NbIrCoAl (P42/mmc)

This crystal was built from NbIrCuAl (F-43m) by rearranging the Al and Nb atoms into a pattern of space group P42/mmc, then replacing Cu by Co.

We optimised the atoms and lattice with plane-wave r2SCAN in VASP, keeping the symmetry. We then ran PBEsol+SOC (VASP) on the result. For comparison we relaxed it with PBEsol (VASP) and the machine-learned potential PET-OMat-S.

Computing times, on virtual CPUs of a shared Intel Xeon server
Method | k-points | One run
r2SCAN (VASP) | 8×8×7 | 4.6 min on 8 CPUs
PBEsol (VASP) | 8×8×7 | 3 min on 2 CPUs
PBEsol+SOC (VASP) | 8×8×7 | 3.7 min on 4 CPUs
SCAN (VASP) | 8×8×7 | 14 min on 4 CPUs
PET-OMat-S | n/a | under 1 s on 1 CPU
One run is the wall time to compute the 8-atom cell from scratch, at fixed geometry with those k-points, plus any analysis of its bands, orbitals and charges, which differs between methods.

r2SCAN tends to overstate a metal's moments. Optical values are for the mean permittivity over polarisations, from direct transitions, broadened by 0.1 eV or more, and lack excitons, local fields and phonons. They have a k-mesh of their own (12×12×12), which can leave them a few per cent off. Free electrons have Gaussian fillings of 0.2 eV here, and an assumed damping of 0.1 eV. In tests on known metals, the reflectance of orange or red light was typically 5 points off, but up to 30 in coloured ones such as copper and gold. In tests on known crystals, the index and extinction at 193 nm were typically 0.1 off, and at times 0.6. Bulk NbIrCoAl was computed with parallel spins. At its relaxed geometry under PBEsol, the lower of two antiparallel starts ends within 15 meV per magnetic atom, so the true order is left open. That test may not hold for r2SCAN, which finds much larger moments.

The crystal is tetragonal, P42/mmc (No. 131), with a = 4.324 Å, c = 6.167 Å. Its sites are Al 2e (0, 0, 1/4); Nb 2f (1/2, 1/2, 1/4); Co 2d (1/2, 0, 0); Ir 2c (0, 1/2, 0).

Formation energy (eV/atom): r2SCAN gives −0.579, PBEsol gives −0.454, PET-OMat-S gives −0.435
Spin moment per atom (μB): r2SCAN gives 0.49, PBEsol gives 0.43, PBEsol+SOC gives 0.45
Volume per atom (Å³): r2SCAN gives 14.41, PBEsol gives 14.07, PET-OMat-S gives 14.61
Reflectance at 589 nm (%): r2SCAN gives 50.6, PBEsol gives 52.4
Refractive index at 589 nm: r2SCAN gives 4.75, PBEsol gives 4.51
Extinction coefficient at 193 nm: r2SCAN gives 2.30, PBEsol gives 2.29
Bulk modulus (GPa): PET-OMat-S gives 191

It has no band gap in r2SCAN.

At 0 K, PET-OMat-S finds no imaginary vibration in a supercell of 64 atoms.